Trigonal Zr6Pb2O from first principles

This crystal was modelled from Ti6Pb2O (P-3m1) by replacing Ti by Zr.

Method
VASP relaxed the cell in PBEsol, with PBE PAW potentials (O, Zr_sv, Pb_d), a 520 eV cutoff, Gaussian smearing of 0.1 eV. That geometry also served for r2SCAN (VASP). A copy was also relaxed with the machine-learned potential PET-MAD-S 1.6.

Computing times, on virtual CPUs of a shared AMD EPYC server
Method | k-points | One run
PBEsol (VASP) | 6×6×6 | 4.4 min on 1 CPU
r2SCAN (VASP) | 6×6×6 | 2.9 min on 4 CPUs
PET-MAD-S 1.6 | n/a | under 1 s on 1 CPU
One run is the wall time to compute the 9-atom cell from scratch, at fixed geometry with those k-points, plus any analysis of its bands, orbitals and charges, which differs between methods.

The density of states is a broadened average over interpolated bands, and can be 20% or more from the value at the Fermi level itself.

Properties
Property | Method and value
Formation energy (eV/atom) | PBEsol gives −0.819
Volume per atom (Å³) | PBEsol gives 19.87, PET-MAD-S 1.6 gives 20.53
Bulk modulus (GPa) | PET-MAD-S 1.6 gives 108
Density of states at E_F (states/eV per atom) | PBEsol gives 0.84, r2SCAN gives 0.72

It has no band gap in PBEsol, and the states at the Fermi level are mainly Zr d.

Stability
At 0 K, PET-MAD-S 1.6 finds no imaginary vibration in a supercell of 72 atoms.

Structure
{"space_group": "P-3m1 (No. 164)", "abc_angstrom": [6.345, 6.345, 5.13], "angles": [90, 90, 120], "sites": [["O", "1a", 0, 0, 0], ["Zr", "6i", 0.3306, 0.1653, 0.258], ["Pb", "2d", 0.3333, 0.6667, 0.2465]]}